Relaxed structures: MgPd7Sb2As2

One point defect at a time was put into MgPd7Sb2As2: Pd vacancy (12-fold site); B interstitial. The perfect cell has 48 atoms. Its lattice was held, and the atoms relaxed.

MgPd7Sb2As2 (C2/m), relaxed in PBEsol:
{"group": "C2/m", "cell": {"a": 5.461, "b": 5.461, "c": 15.241, "beta": 100.32}, "sites": [["As", "4i", 0.1167, 0.5, 0.2332], ["Mg", "2a", 0, 0, 0], ["Pd", "2b", 0, 0.5, 0], ["Pd", "4i", 0.198, 0.5, 0.3961], ["Pd", "8j", 0.1819, 0.2499, 0.8645], ["Sb", "4i", 0.213, 0, 0.4255]]}

A neutral Pd vacancy (12-fold site) in MgPd7Sb2As2 (C2/m), 48-atom cell, relaxed in r2SCAN:
{"group": "C2/m", "cell": {"a": 11.016, "b": 11.016, "c": 15.309, "beta": 100.36}, "sites": [["As", "4i", 0.0583, 0, 0.2322], ["As", "4i", 0.0583, 0.5, 0.2321], ["As", "8j", 0.1918, 0.2499, 0.7693], ["Mg", "4g", 0, 0.2482, 0], ["Mg", "4i", 0.2483, 0, 0.0001], ["Pd", "2b", 0, 0.5, 0], ["Pd", "4e", 0.25, 0.25, 0], ["Pd", "4i", 0.0991, 0, 0.3963], ["Pd", "4i", 0.0996, 0.5, 0.3964], ["Pd", "8j", 0.0902, 0.124, 0.8655], ["Pd", "8j", 0.0912, 0.3747, 0.8654], ["Pd", "8j", 0.1509, 0.2497, 0.6046], ["Pd", "8j", 0.1582, 0.1241, 0.1348], ["Pd", "8j", 0.1593, 0.3748, 0.1346], ["Sb", "4i", 0.1431, 0.5, 0.5745], ["Sb", "4i", 0.1431, 0, 0.5743], ["Sb", "8j", 0.107, 0.25, 0.4261]]}

A neutral Pd vacancy (12-fold site) in MgPd7Sb2As2 (C2/m), 48-atom cell, relaxed in PBEsol:
{"group": "C2/m", "cell": {"a": 10.921, "b": 10.921, "c": 15.241, "beta": 100.32}, "sites": [["As", "4i", 0.0583, 0.5, 0.2325], ["As", "4i", 0.0585, 0, 0.2334], ["As", "8j", 0.1917, 0.2499, 0.7683], ["Mg", "4g", 0, 0.2464, 0], ["Mg", "4i", 0.2464, 0, 0], ["Pd", "2b", 0, 0.5, 0], ["Pd", "4e", 0.25, 0.25, 0], ["Pd", "4i", 0.099, 0, 0.3961], ["Pd", "4i", 0.0993, 0.5, 0.3957], ["Pd", "8j", 0.0902, 0.1242, 0.865], ["Pd", "8j", 0.0914, 0.3747, 0.8656], ["Pd", "8j", 0.1511, 0.2498, 0.605], ["Pd", "8j", 0.1583, 0.1242, 0.1351], ["Pd", "8j", 0.1592, 0.3748, 0.1344], ["Sb", "4i", 0.1432, 0.5, 0.5743], ["Sb", "4i", 0.1433, 0, 0.5744], ["Sb", "8j", 0.1068, 0.25, 0.4261]]}

A neutral B interstitial in MgPd7Sb2As2 (C2/m), 48-atom cell, relaxed in r2SCAN:
49
Lattice="-7.7894 0 0 0 7.7894 0 1.9474 1.9474 -15.0596" pbc="T T T"
Pd -3.88 3.909 -15.045
Pd -0.01 3.91 -15.045
Pd -3.879 7.779 -15.045
Pd -0.01 7.779 -15.045
Pd -3.897 1.951 -13.039
Pd 0.012 1.951 -13.037
Pd -5.838 3.893 -13.039
Pd -5.838 7.801 -13.037
Pd -1.943 3.853 -12.935
Pd -3.936 5.846 -12.935
Pd 0.052 5.847 -12.933
Pd -1.943 7.842 -12.933
B -1.942 5.847 -12.829
As -3.981 3.809 -11.48
As 0.094 3.809 -11.479
As -3.98 7.883 -11.479
As 0.094 7.883 -11.477
Pd -3.897 3.892 -9.041
Pd 0.013 3.893 -9.038
Pd -3.896 7.802 -9.038
Pd 0.013 7.802 -9.037
Sb -5.835 1.954 -8.593
Sb -1.94 1.954 -8.613
Sb -5.835 5.849 -8.613
Sb -1.942 5.847 -8.625
Sb -3.89 3.899 -6.373
Sb 0 3.9 -6.37
Sb -3.889 7.789 -6.37
Sb -0.002 7.787 -6.371
Pd -1.944 5.845 -5.955
Pd -5.84 1.949 -5.934
Pd -1.942 1.95 -5.947
Pd -5.839 5.847 -5.947
As -5.858 1.931 -3.487
As -1.93 1.933 -3.494
As -5.856 5.859 -3.494
As -1.93 5.859 -3.5
Pd -3.893 1.932 -2.069
Pd -5.857 3.896 -2.069
Pd -1.934 3.896 -2.073
Pd -3.893 5.855 -2.073
Pd -0.001 1.945 -2.021
Pd 0 5.844 -2.027
Pd -5.844 7.789 -2.021
Pd -1.945 7.789 -2.027
Mg -3.892 3.897 -0.211
Mg 0 3.899 -0.048
Mg -3.89 7.79 -0.048
Mg 0 7.789 -0.028

A neutral B interstitial in MgPd7Sb2As2 (C2/m), 48-atom cell, relaxed in PBEsol:
49
Lattice="-7.7224 0 0 0 7.7224 0 1.9306 1.9306 -14.9946" pbc="T T T"
Pd -3.848 3.874 -14.982
Pd -0.008 3.874 -14.982
Pd -3.848 7.714 -14.982
Pd -0.008 7.714 -14.982
Pd -3.865 1.935 -12.988
Pd 0.014 1.935 -12.985
Pd -5.787 3.857 -12.988
Pd -5.787 7.736 -12.985
Pd -1.926 3.814 -12.888
Pd -3.908 5.796 -12.888
Pd 0.057 5.796 -12.885
Pd -1.926 7.779 -12.885
B -1.925 5.797 -12.667
As -3.946 3.776 -11.424
As 0.093 3.777 -11.423
As -3.946 7.815 -11.423
As 0.093 7.815 -11.421
Pd -3.862 3.86 -9.01
Pd 0.011 3.862 -9.007
Pd -3.861 7.733 -9.007
Pd 0.01 7.732 -9.007
Sb -5.786 1.936 -8.565
Sb -1.924 1.937 -8.581
Sb -5.785 5.798 -8.581
Sb -1.926 5.796 -8.596
Sb -3.857 3.865 -6.346
Sb 0.001 3.866 -6.345
Sb -3.856 7.723 -6.345
Sb -0.002 7.72 -6.345
Pd -5.789 1.933 -5.909
Pd -1.926 1.934 -5.92
Pd -5.788 5.796 -5.92
Pd -1.928 5.794 -5.93
As -5.802 1.92 -3.486
As -1.919 1.921 -3.492
As -5.801 5.804 -3.492
As -1.918 5.804 -3.499
Pd -3.86 1.923 -2.051
Pd -5.799 3.863 -2.051
Pd -1.923 3.863 -2.055
Pd -3.859 5.799 -2.055
Pd 0 1.93 -2.02
Pd 0 5.792 -2.025
Pd -5.792 7.722 -2.02
Pd -1.93 7.722 -2.025
Mg -3.858 3.864 -0.15
Mg 0.001 3.865 -0.051
Mg -3.857 7.723 -0.051
Mg 0.001 7.723 -0.034
